Relaxed structures: NaSrCuF6

One point defect at a time was put into NaSrCuF6: F vacancy; Cu interstitial; Sr interstitial. The perfect cell has 27 atoms. Its lattice was held, and the atoms relaxed.

NaSrCuF6 (P312), spin-polarized, relaxed in r2SCAN:
{"group": "P312", "cell": {"a": 5.435, "c": 5.066}, "sites": [["Cu", "1e", "2/3", "1/3", 0], ["F", "6l", 0.3799, 0.049, 0.7857], ["Na", "1a", 0, 0, 0], ["Sr", "1d", "1/3", "2/3", 0.5]]}

NaSrCuF6 (P312), spin-polarized, relaxed in PBEsol:
{"group": "P312", "cell": {"a": 5.449, "c": 5.052}, "sites": [["Cu", "1e", "2/3", "1/3", 0], ["F", "6l", 0.3801, 0.0469, 0.7839], ["Na", "1a", 0, 0, 0], ["Sr", "1d", "1/3", "2/3", 0.5]]}

NaSrCuF6 (P312), spin-polarized, relaxed in r2SCAN+rVV10:
{"group": "P312", "cell": {"a": 5.413, "c": 5.031}, "sites": [["Cu", "1e", "2/3", "1/3", 0], ["F", "6l", 0.3788, 0.0491, 0.7845], ["Na", "1a", 0, 0, 0], ["Sr", "1d", "1/3", "2/3", 0.5]]}

A neutral F vacancy in NaSrCuF6 (P312), 27-atom cell, spin-polarized, relaxed in r2SCAN:
26
Lattice="2.7174 -4.7067 -5.0655 -5.4348 0 -5.0655 2.7174 4.7067 -5.0655" pbc="T T T"
F -0.726 -1.813 -11.38
F -1.246 1.57 -11.159
Na -0.17 -0.093 -10.205
F 0.874 -1.774 -9.228
F -1.475 -3.026 -9.148
F -2.016 0.183 -9.057
F 1.301 0.942 -9.045
F -1.859 2.907 -9.002
F 3.854 0.455 -8.894
Sr 0.423 2.822 -7.91
Sr -2.906 -1.656 -7.697
Sr 2.719 -1.378 -7.698
F -1.073 1.566 -6.271
F -3.416 0.196 -6.216
F 1.84 0.348 -6.152
F 1.612 -2.832 -6.052
F -1.044 -2.029 -6.016
F 1.806 3.014 -5.935
Cu -2.65 1.578 -5.192
Na -0.06 -0.044 -5.088
Na -5.315 0.08 -5.137
Cu 0.101 -3.123 -4.961
Cu 2.654 1.611 -4.972
F -1.976 0.256 -4.007
F 1.122 1.549 -3.888
F 0.251 -1.528 -3.488

A neutral F vacancy in NaSrCuF6 (P312), 27-atom cell, spin-polarized, relaxed in PBEsol:
26
Lattice="2.7244 -4.7188 -5.0519 -5.4488 0 -5.0519 2.7244 4.7188 -5.0519" pbc="T T T"
F -0.796 -1.824 -11.236
F -1.167 1.556 -11.207
Na -0.131 -0.08 -10.153
F 3.53 0.163 -9.115
F 1.167 1.272 -9.111
F -1.553 -3.129 -8.975
F 0.789 -1.753 -9.049
F -1.953 0.249 -8.998
F -1.88 2.944 -9.023
Sr 0.207 2.898 -7.781
Sr -2.777 -1.538 -7.594
Sr 2.715 -1.536 -7.608
F 1.915 0.265 -6.159
F 1.574 -3.05 -6.117
F -0.87 -1.855 -6.093
F -3.453 0.21 -6.104
F -1.108 1.645 -6.15
F 1.922 2.961 -6.119
Na -5.413 0.036 -5.083
Cu 0.065 -3.082 -4.988
Na -0.017 0.009 -5.041
Cu -2.704 1.578 -5.042
Cu 2.719 1.602 -5.044
F 1.169 1.602 -3.951
F -1.947 0.23 -3.888
F 0.605 -1.594 -3.673

A neutral F vacancy in NaSrCuF6 (P312), 27-atom cell, spin-polarized, relaxed in r2SCAN+rVV10:
26
Lattice="2.7065 -4.6878 -5.0305 -5.413 0 -5.0305 2.7065 4.6878 -5.0305" pbc="T T T"
F -0.718 -1.805 -11.327
F -1.246 1.61 -11.053
Na -0.156 -0.081 -10.166
F 0.877 -1.769 -9.186
F -1.464 -3.021 -9.103
F -1.978 0.197 -8.978
F 1.335 0.883 -8.955
F -1.894 2.925 -8.908
F 3.908 0.518 -8.786
Sr 0.408 2.791 -7.875
Sr -2.901 -1.67 -7.678
Sr 2.718 -1.345 -7.676
F -1.058 1.54 -6.252
F -3.395 0.178 -6.197
F 1.843 0.343 -6.1
F 1.612 -2.776 -6.005
F -1.069 -2.058 -5.96
F 1.73 3.007 -5.855
Cu -2.633 1.564 -5.178
Na -0.064 -0.063 -5.067
Na -5.293 0.084 -5.142
Cu 0.117 -3.112 -4.913
Cu 2.627 1.612 -4.912
F -1.969 0.247 -3.984
F 1.102 1.499 -3.829
F 0.217 -1.519 -3.441

A neutral Cu interstitial in NaSrCuF6 (P312), 27-atom cell, spin-polarized, relaxed in r2SCAN:
{"group": "C2", "cell": {"a": 11.497, "b": 9.413, "c": 7.429, "beta": 104.77}, "sites": [["Cu", "4c", 0.094, 0.3513, 0.8464], ["Cu", "4c", 0.1885, 0.8236, 0.3401], ["F", "4c", 0.0057, 0.8099, 0.2839], ["F", "4c", 0.0697, 0.1541, 0.8551], ["F", "4c", 0.0914, 0.5481, 0.8296], ["F", "4c", 0.1191, 0.3573, 0.1109], ["F", "4c", 0.1251, 0.348, 0.6044], ["F", "4c", 0.1747, 0.9999, 0.4466], ["F", "4c", 0.1758, 0.9072, 0.0963], ["F", "4c", 0.1808, 0.645, 0.231], ["F", "4c", 0.1945, 0.7397, 0.582], ["Na", "2a", 0, 0.6878, 0], ["Na", "4c", 0.1379, 0.1321, 0.1979], ["Sr", "2b", 0, 0.6018, 0.5], ["Sr", "4c", 0.1776, 0.9556, 0.7685]]}

A neutral Cu interstitial in NaSrCuF6 (P312), 27-atom cell, spin-polarized, relaxed in PBEsol:
{"group": "C2", "cell": {"a": 11.479, "b": 9.438, "c": 7.43, "beta": 104.5}, "sites": [["Cu", "4c", 0.0967, 0.3508, 0.8439], ["Cu", "4c", 0.1879, 0.8238, 0.3397], ["F", "4c", 0.0034, 0.8091, 0.283], ["F", "4c", 0.071, 0.154, 0.8529], ["F", "4c", 0.0902, 0.5471, 0.8251], ["F", "4c", 0.1222, 0.357, 0.107], ["F", "4c", 0.1242, 0.3484, 0.6017], ["F", "4c", 0.173, 0.9996, 0.448], ["F", "4c", 0.1751, 0.9084, 0.0961], ["F", "4c", 0.1815, 0.6448, 0.2307], ["F", "4c", 0.194, 0.7401, 0.5816], ["Na", "2a", 0, 0.6857, 0], ["Na", "4c", 0.1369, 0.1327, 0.1993], ["Sr", "2b", 0, 0.6052, 0.5], ["Sr", "4c", 0.1777, 0.9555, 0.7684]]}

A neutral Cu interstitial in NaSrCuF6 (P312), 27-atom cell, spin-polarized, relaxed in r2SCAN+rVV10:
{"group": "C2", "cell": {"a": 11.425, "b": 9.376, "c": 7.39, "beta": 104.62}, "sites": [["Cu", "4c", 0.0927, 0.3524, 0.8476], ["Cu", "4c", 0.1888, 0.8229, 0.3413], ["F", "4c", 0.0055, 0.8108, 0.2859], ["F", "4c", 0.0701, 0.1542, 0.8571], ["F", "4c", 0.0949, 0.55, 0.8323], ["F", "4c", 0.1165, 0.3585, 0.1139], ["F", "4c", 0.1244, 0.3477, 0.6044], ["F", "4c", 0.1749, 0.9042, 0.0948], ["F", "4c", 0.1756, 0.0008, 0.4463], ["F", "4c", 0.178, 0.6427, 0.2339], ["F", "4c", 0.1955, 0.7395, 0.5842], ["Na", "2a", 0, 0.6908, 0], ["Na", "4c", 0.1388, 0.1313, 0.1959], ["Sr", "2b", 0, 0.6008, 0.5], ["Sr", "4c", 0.1784, 0.9559, 0.7686]]}

A neutral Sr interstitial in NaSrCuF6 (P312), 27-atom cell, spin-polarized, relaxed in r2SCAN:
28
Lattice="2.7174 -4.7067 -5.0655 -5.4348 0 -5.0655 2.7174 4.7067 -5.0655" pbc="T T T"
Na -0.837 0.024 -11.885
F -1.162 -2.065 -11.315
F -1.345 2.021 -11.232
F 1.377 0.863 -10.726
Cu -2.709 1.566 -10.007
Na -2.595 4.586 -9.999
F 0.891 -1.497 -9.632
F -1.602 0.171 -9.284
F 1.58 2.735 -8.878
F -1.931 2.807 -8.794
F 3.104 -0.05 -8.595
Sr 0.608 0.585 -8.33
F -1.893 -3.838 -8.199
Sr 2.373 -2.235 -7.721
Sr -2.442 -1.54 -7.591
Sr -0.185 3.942 -7.266
F -0.064 -1.364 -6.96
F -0.711 1.566 -6.575
F 1.326 -3.804 -6.178
F 2.042 0.305 -6.191
F -3.279 0.031 -5.93
F 1.621 2.89 -5.688
Cu -2.587 1.644 -5.286
Na 0.067 -0.105 -5.059
Cu 0.136 -2.932 -4.934
F 1.504 -1.837 -4.362
F -1.647 0.718 -3.859
F 1.368 1.089 -3.715

A neutral Sr interstitial in NaSrCuF6 (P312), 27-atom cell, spin-polarized, relaxed in PBEsol:
28
Lattice="2.7244 -4.7188 -5.0519 -5.4488 0 -5.0519 2.7244 4.7188 -5.0519" pbc="T T T"
Na -0.904 -0.079 -11.947
F -1.269 -2.158 -11.271
F -1.225 1.903 -11.117
F 1.427 0.908 -10.716
Cu -2.713 1.575 -9.971
F 0.792 -1.465 -9.655
F -1.721 0.133 -9.132
F -1.887 2.816 -8.759
F 1.553 2.751 -8.847
F 2.974 -0.073 -8.58
Sr 0.51 0.633 -8.356
F -1.902 -3.942 -8.171
Sr 2.27 -2.207 -7.702
Sr -2.376 -1.685 -7.525
Sr -0.143 3.973 -7.206
F -0.039 -1.324 -6.972
F -0.655 1.657 -6.528
F 2.04 0.31 -6.174
F 1.35 -3.781 -6.099
F -3.141 0.001 -5.991
F 1.768 2.953 -5.79
Cu -2.577 1.652 -5.333
Na -5.16 -0.124 -5.027
Na 0.072 -0.09 -5.035
Cu 0.148 -2.942 -4.841
F 1.477 -1.832 -4.218
F -1.677 0.752 -3.84
F 1.273 1.258 -3.761

A neutral Sr interstitial in NaSrCuF6 (P312), 27-atom cell, spin-polarized, relaxed in r2SCAN+rVV10:
28
Lattice="2.7065 -4.6878 -5.0305 -5.413 0 -5.0305 2.7065 4.6878 -5.0305" pbc="T T T"
Na -0.826 0.094 -11.755
F -1.099 -2.011 -11.264
F -1.434 2.1 -11.205
F 1.34 0.887 -10.651
Cu -2.706 1.549 -9.924
Na -2.671 4.562 -9.872
F 0.982 -1.493 -9.608
F -1.518 0.181 -9.296
F 1.614 2.733 -8.796
F -1.943 2.791 -8.715
F 3.143 -0.035 -8.534
Sr 0.661 0.565 -8.266
F -1.893 -3.775 -8.135
Sr 2.426 -2.253 -7.687
Sr -2.462 -1.45 -7.556
Sr -0.23 3.911 -7.206
F -0.062 -1.383 -6.935
F -0.738 1.491 -6.564
F 1.309 -3.815 -6.173
F 2.034 0.294 -6.147
F -3.34 0.049 -5.843
F 1.488 2.829 -5.521
Cu -2.582 1.644 -5.232
Na 0.064 -0.117 -5.031
Cu 0.14 -2.908 -4.937
F 1.547 -1.847 -4.405
F -1.637 0.707 -3.834
F 1.432 0.95 -3.618
